Relaxed structures: Ti3NTe

One point defect at a time was put into Ti3NTe: Ti vacancy (site 1 of 2); Te-on-Ti antisite (site 1 of 2); H interstitial. The perfect cell has 30 atoms. Its lattice was held, and the atoms relaxed.

A neutral Ti vacancy (site 1 of 2) in Ti3NTe (Cmcm), 30-atom cell, relaxed in r2SCAN:
{"group": "Amm2", "cell": {"a": 8.027, "b": 10.101, "c": 11.118}, "sites": [["N", "4c", 0.2454, 0, 0.3343], ["N", "8f", 0.2511, 0.1694, 0.8326], ["Te", "2a", 0, 0, 0.072], ["Te", "2b", 0.5, 0, 0.5899], ["Te", "4d", 0, 0.1701, 0.5792], ["Te", "4e", 0.5, 0.1649, 0.0897], ["Ti", "2a", 0, 0, 0.3813], ["Ti", "4c", 0.2004, 0, 0.7199], ["Ti", "4c", 0.2985, 0, 0.9473], ["Ti", "4d", 0, 0.1714, 0.8691], ["Ti", "4e", 0.5, 0.1649, 0.7951], ["Ti", "8f", 0.2042, 0.1599, 0.2201], ["Ti", "8f", 0.2998, 0.1616, 0.445]]}

A neutral Ti vacancy (site 1 of 2) in Ti3NTe (Cmcm), 30-atom cell, relaxed in PBEsol:
{"group": "Amm2", "cell": {"a": 8.038, "b": 9.89, "c": 10.983}, "sites": [["N", "4c", 0.2469, 0, 0.3335], ["N", "8f", 0.251, 0.1689, 0.8329], ["Te", "2a", 0, 0, 0.0736], ["Te", "2b", 0.5, 0, 0.5895], ["Te", "4d", 0, 0.1693, 0.5788], ["Te", "4e", 0.5, 0.1648, 0.0896], ["Ti", "2a", 0, 0, 0.378], ["Ti", "4c", 0.2024, 0, 0.718], ["Ti", "4c", 0.2961, 0, 0.9497], ["Ti", "4d", 0, 0.1706, 0.8688], ["Ti", "4e", 0.5, 0.1643, 0.7967], ["Ti", "8f", 0.2058, 0.1614, 0.2179], ["Ti", "8f", 0.2972, 0.1618, 0.4472]]}

A neutral Te-on-Ti antisite (site 1 of 2) in Ti3NTe (Cmcm), 30-atom cell, relaxed in r2SCAN:
{"group": "Amm2", "cell": {"a": 8.027, "b": 10.101, "c": 11.118}, "sites": [["N", "4c", 0.2264, 0, 0.3298], ["N", "8f", 0.2493, 0.1676, 0.8316], ["Te", "2a", 0, 0, 0.0707], ["Te", "2b", 0.5, 0, 0.3099], ["Te", "2b", 0.5, 0, 0.6025], ["Te", "4d", 0, 0.1692, 0.5777], ["Te", "4e", 0.5, 0.1719, 0.0793], ["Ti", "2a", 0, 0, 0.3879], ["Ti", "4c", 0.1989, 0, 0.7198], ["Ti", "4c", 0.3005, 0, 0.9471], ["Ti", "4d", 0, 0.1688, 0.8706], ["Ti", "4e", 0.5, 0.1675, 0.7983], ["Ti", "8f", 0.1963, 0.1671, 0.2166], ["Ti", "8f", 0.2945, 0.1661, 0.4478]]}

A neutral Te-on-Ti antisite (site 1 of 2) in Ti3NTe (Cmcm), 30-atom cell, relaxed in PBEsol:
{"group": "Amm2", "cell": {"a": 8.038, "b": 9.89, "c": 10.983}, "sites": [["N", "4c", 0.227, 0, 0.3304], ["N", "8f", 0.2494, 0.168, 0.832], ["Te", "2a", 0, 0, 0.0717], ["Te", "2b", 0.5, 0, 0.3091], ["Te", "2b", 0.5, 0, 0.6016], ["Te", "4d", 0, 0.1689, 0.5785], ["Te", "4e", 0.5, 0.1717, 0.0783], ["Ti", "2a", 0, 0, 0.3857], ["Ti", "4c", 0.2016, 0, 0.7182], ["Ti", "4c", 0.2975, 0, 0.9488], ["Ti", "4d", 0, 0.1681, 0.8694], ["Ti", "4e", 0.5, 0.1686, 0.7995], ["Ti", "8f", 0.1998, 0.167, 0.2147], ["Ti", "8f", 0.2917, 0.1651, 0.4498]]}

A neutral H interstitial in Ti3NTe (Cmcm), 30-atom cell, relaxed in r2SCAN:
{"group": "Amm2", "cell": {"a": 8.027, "b": 10.101, "c": 11.118}, "sites": [["H", "2a", 0, 0, 0.131], ["N", "4c", 0.25, 0, 0.6639], ["N", "8f", 0.2503, 0.1672, 0.1641], ["Te", "2a", 0, 0, 0.4058], ["Te", "2b", 0.5, 0, 0.9215], ["Te", "4d", 0, 0.1667, 0.9051], ["Te", "4e", 0.5, 0.1671, 0.4221], ["Ti", "2a", 0, 0, 0.7007], ["Ti", "2b", 0.5, 0, 0.6265], ["Ti", "4c", 0.2003, 0, 0.0498], ["Ti", "4c", 0.3029, 0, 0.2788], ["Ti", "4d", 0, 0.1718, 0.2028], ["Ti", "4e", 0.5, 0.1666, 0.1267], ["Ti", "8f", 0.1998, 0.1663, 0.5499], ["Ti", "8f", 0.2994, 0.1666, 0.7777]]}

A neutral H interstitial in Ti3NTe (Cmcm), 30-atom cell, relaxed in PBEsol:
{"group": "Amm2", "cell": {"a": 8.038, "b": 9.89, "c": 10.983}, "sites": [["H", "2a", 0, 0, 0.1264], ["N", "4c", 0.2499, 0, 0.664], ["N", "8f", 0.2502, 0.1672, 0.1642], ["Te", "2a", 0, 0, 0.4068], ["Te", "2b", 0.5, 0, 0.9207], ["Te", "4d", 0, 0.1668, 0.906], ["Te", "4e", 0.5, 0.1669, 0.4214], ["Ti", "2a", 0, 0, 0.6994], ["Ti", "2b", 0.5, 0, 0.6283], ["Ti", "4c", 0.2033, 0, 0.0477], ["Ti", "4c", 0.2991, 0, 0.281], ["Ti", "4d", 0, 0.171, 0.202], ["Ti", "4e", 0.5, 0.1664, 0.128], ["Ti", "8f", 0.2031, 0.1665, 0.5479], ["Ti", "8f", 0.2965, 0.1666, 0.7801]]}
